ZnGeH6 (R-3)

The starting structure is that of AlH3 (R-3c), with Al replaced by equal parts of Zn and Ge in one ordered arrangement.

Method
PBEsol: plane-wave DFT (GPAW), gave the structure
SevenNet-l3i5: machine-learned potential, relaxed for itself
r2SCAN+D3(BJ): meta-GGA DFT (VASP), relaxed for itself
rMS-RPBEl: meta-GGA DFT (VASP), relaxed for itself

Computing times, on virtual CPUs of a shared AMD EPYC server
Method | k-points | One run
PBEsol (GPAW) | 9×9×9 | 2.8 min on 2 CPUs
r2SCAN+D3(BJ) (VASP) | 9×9×9 | not given
rMS-RPBEl (VASP) | 9×9×9 | not given
HSE06 (VASP) | 8×8×8 | not given
MN12-SX (VASP) | 5×5×5 | not given
RPA@r2SCAN (VASP) | n/a | not given
SevenNet-l3i5 | n/a | 1.3 s on 1 CPU
One run is the wall time to compute the 8-atom cell from scratch, at fixed geometry with those k-points, plus any analysis of its bands, orbitals and charges, which differs between methods. HSE06 (VASP) takes its exact exchange from every second k-point along each axis. The RPA's time for a cell covers about twenty starts of its program, on the primitive cell and several k-meshes, which count as one run.

The relaxed crystal lies within 0.1 Å of the higher symmetry Fm-3m. In a test of crystals so near a higher symmetry, about one in twenty had stopped over 1 meV per atom short of its minimum. rMS-RPBEl is a regularised meta-GGA “made simple”, meant for molecules on metals. The density of states is a broadened average over interpolated bands, and can be 20% or more from the value at the Fermi level itself.

Properties
Property | Method and value
Formation energy (eV/atom) | PBEsol gives 0.285, SevenNet-l3i5 gives 0.248
Volume per atom (Å³) | PBEsol gives 10.24, SevenNet-l3i5 gives 10.31, r2SCAN+D3(BJ) gives 10.00, rMS-RPBEl gives 10.46
Bulk modulus (GPa) | SevenNet-l3i5 gives 25
Density of states at E_F (states/eV per atom) | PBEsol gives 0.12, r2SCAN+D3(BJ) gives 0.11, rMS-RPBEl gives 0.12

It has no band gap in PBEsol. It has none in HSE06 either.

Stability
At 0 K, local-orbital WC in the program SIESTA finds no imaginary vibration at the zone centre. In PBEsol it is unstable against its elements. The RPA's numerical error is about 5 meV per atom in a crystal with a clear gap and 15 in one without, or at times three times that, so it doesn't resolve smaller differences. In RPA@r2SCAN (VASP), at the PBEsol geometry and so with some strain energy, this crystal's formation energy from the elements is 0.433 eV/atom.

Structure
The crystal is trigonal (R-3). Its primitive cell in extended XYZ format, in Å:
8
Lattice="2.4377 1.4074 3.9809 -2.4377 1.4074 3.9809 0 -2.8148 3.9809" pbc="T T T"
H -1.2 0.706 4.987
H 1.212 0.686 4.987
H 0.012 1.393 6.956
H -1.212 -0.686 6.956
H 1.2 -0.706 6.956
H -0.012 -1.393 4.987
Zn 0 0 0
Ge 0 0 5.971